Magnetic moments of MnZnNi4O8 (F-43m)

The starting structure is that of MgMn5O8 (I-4m2), with the Mn on one of its sites replaced by Ni, and Mg replaced by Zn.

Method
VASP relaxed the atoms and the lattice in PBE+U, with PBE PAW potentials (O, Mn_pv, Ni_pv, Zn), a 520 eV cutoff, Gaussian smearing of 0.05 eV, U = 3.9 eV on Mn d, U = 6.2 eV on Ni d and 5×5×5 k-points along the computed cell's own vectors. r2SCAN was run once at that geometry, with no U, from the same starting spins. The spins are collinear and spin–orbit coupling is left out, so no moment has an orbital part. An atom's moment is the part within a sphere round it, so the atoms' moments needn't add up to the cell's. In a test, such moments on V to Ni lay typically 0.2 to 0.4 μB from measured ordered moments. In a test, a search of spin orders like the one below ended with antiparallel spins for three in four known antiferromagnets, and with parallel ones for seven in eight ferromagnets.

Computing times, on virtual CPUs of a shared server
Method | k-points | Work | Runs | Total CPU time
PBE+U (VASP) | 5×5×5 | 1 cell of 14 atoms, relaxed | 12 | 2.8 h
r2SCAN (VASP) | 5×5×5 | 1 cell of 14 atoms, fixed geometry | 1 | 17 min
A total includes any relaxation, mostly from another method's geometry, and further runs for band edges, spin states, other properties or references, whose cells and meshes can differ.

In a metal, r2SCAN tends to overstate moments. The PBE+U formation energy is against the pure elements, each relaxed by the same method but with no U on Mn or Ni. It includes the fitted corrections of Wang et al. (2021) that the Materials Project uses: −0.687 eV for each O, −1.668 eV for each Mn and −2.541 eV for each Ni. In a test on known compounds, such values lay typically 0.05 eV per atom from measured enthalpies, and over 0.18 in one case of ten. It doesn't show whether the crystal is stable against other compounds.

Structure
The crystal is cubic, F-43m (No. 216), with a = 8.365 Å. These and the sites are of the conventional cell, and the computed one has 14 atoms.

Element | Site | Position | Spin moment in PBE+U (μB) | Spin moment in r2SCAN (μB)
O | 16e | 0.1144, 0.1144, 0.6144 | −0.13 | 0.05
O | 16e | 0.1339, 0.1339, 0.1339 | −0.18 | −0.04
Mn | 4a | 0, 0, 0 | 4.07 | 3.85
Ni | 16e | 0.1240, 0.1240, 0.3760 | 1.54 | 1.20
Zn | 4d | 1/4, 1/4, 3/4 | −0.02 | 0.01

Results
Property | Method and value
Net spin moment of the 14-atom cell | PBE+U gives 9.00 μB, r2SCAN gives 9.00 μB
Formation energy | PBE+U gives −1.306 eV/atom
Volume | PBE+U gives 10.45 Å³ per atom

In PBE+U the state given has parallel spins, and no gap or one of under 0.1 eV. Its spins started with sizes of 5 μB on Mn and 1 μB on Ni. The crystal was first relaxed from a start with parallel spins, and two other patterns of signs were then tried at that geometry. The first state is the one given. The nearest other had antiparallel spins that don't cancel, with a net moment of 3.54 μB for this cell, and lay 75 meV per atom of Mn or Ni above it. An order that wasn't tried may lie lower. The relaxation kept the symmetry of the atoms and their starting spins. Any distortions of under 0.02 Å were then averaged out. The crystal started in the space group I-4m2 and ended in F-43m.